Relaxed structures: Cs2VCl4Br2

Films of Cs2VCl4Br2 were cut with (100) or (101) faces. Each has the bulk's composition, and bare surfaces. Indices refer to the conventional cell of the ordered crystal (I4/mmm). The in-plane lattice was held at the bulk's, and all atoms relaxed.

The (100) surface of Cs2VCl4Br2 (I4/mmm), 11.0 Å film, spin-polarized, relaxed in r2SCAN:
27
Lattice="7.4636 0 0 0 10.2596 0 0 0 23.5967" pbc="T T F"
Cl 2.078 5.13 6.435
Cl 5.386 5.13 6.435
Br 3.732 2.616 8.042
V 3.732 5.13 7.993
Br 3.732 7.643 8.042
Cs 0 2.724 8.167
Cs 0 7.535 8.167
Cl 2.12 5.13 9.718
Cl 5.344 5.13 9.718
Cl 1.639 0 10.167
Cl 5.825 0 10.167
V 0 0 11.798
Br 0 2.512 11.798
Cs 3.732 2.605 11.798
Br 0 7.747 11.798
Cs 3.732 7.654 11.798
Cl 1.639 0 13.43
Cl 5.825 0 13.43
Cl 2.12 5.13 13.879
Cl 5.344 5.13 13.879
Cs 0 2.724 15.43
Cs 0 7.535 15.43
Br 3.732 2.616 15.555
V 3.732 5.13 15.604
Br 3.732 7.643 15.555
Cl 2.078 5.13 17.161
Cl 5.386 5.13 17.161

The (100) surface of Cs2VCl4Br2 (I4/mmm), 11.0 Å film, spin-polarized, relaxed in PBEsol:
27
Lattice="7.3454 0 0 0 10.0364 0 0 0 23.5967" pbc="T T F"
Cl 2.013 5.018 6.543
Cl 5.333 5.018 6.543
Br 3.673 2.542 8.091
V 3.673 5.018 8.072
Br 3.673 7.495 8.091
Cs 0 2.653 8.261
Cs 0 7.383 8.261
Cl 2.077 5.018 9.779
Cl 5.268 5.018 9.779
Cl 1.623 0 10.159
Cl 5.722 0 10.159
V 0 0 11.798
Br 0 2.486 11.798
Cs 3.673 2.509 11.798
Cs 3.673 7.528 11.798
Br 0 7.551 11.798
Cl 1.623 0 13.437
Cl 5.722 0 13.437
Cl 2.077 5.018 13.818
Cl 5.268 5.018 13.818
Cs 0 2.653 15.336
Cs 0 7.383 15.336
Br 3.673 2.542 15.505
V 3.673 5.018 15.524
Br 3.673 7.495 15.505
Cl 2.013 5.018 17.054
Cl 5.333 5.018 17.054

The (101) surface of Cs2VCl4Br2 (I4/mmm), 11.9 Å film, spin-polarized, relaxed in r2SCAN:
18
Lattice="7.3598 -0.0127 0 -3.5644 6.4392 0 0 0 21.8911" pbc="T T F"
Br 1.809 3.266 6.396
Cs 7.217 0.071 6.554
Cl 3.549 0.334 6.599
Cl 5.216 3.157 6.599
V 3.539 2.244 7.882
Cl 1.871 1.348 9.233
Cl 3.518 4.138 9.233
Br 5.271 1.221 9.411
Cs -0.131 4.412 9.443
Cs 3.42 2.314 12.448
Br -1.983 5.505 12.48
Cl -0.23 2.588 12.658
Cl 1.418 5.379 12.658
V -0.25 4.482 14.009
Cs 6.995 0.203 15.337
Cl -1.928 3.569 15.292
Cl -0.261 6.392 15.292
Br 1.479 3.46 15.496

The (101) surface of Cs2VCl4Br2 (I4/mmm), 11.9 Å film, spin-polarized, relaxed in PBEsol:
18
Lattice="7.2221 0 0 -3.4868 6.3247 0 0 0 21.8911" pbc="T T F"
Br 1.779 3.215 6.472
Cs 7.097 0.074 6.641
Cl 3.485 0.305 6.675
Cl 5.151 3.125 6.675
V 3.484 2.208 7.946
Cl 1.823 1.311 9.279
Cl 3.467 4.095 9.279
Br 5.191 1.2 9.451
Cs -0.12 4.336 9.463
Cs 3.358 2.282 12.428
Br -1.952 5.418 12.44
Cl -0.229 2.523 12.612
Cl 1.415 5.307 12.612
V -0.246 4.411 13.945
Cl -1.913 3.493 15.216
Cl -0.247 6.313 15.216
Cs 6.85 0.22 15.25
Br 1.459 3.404 15.419
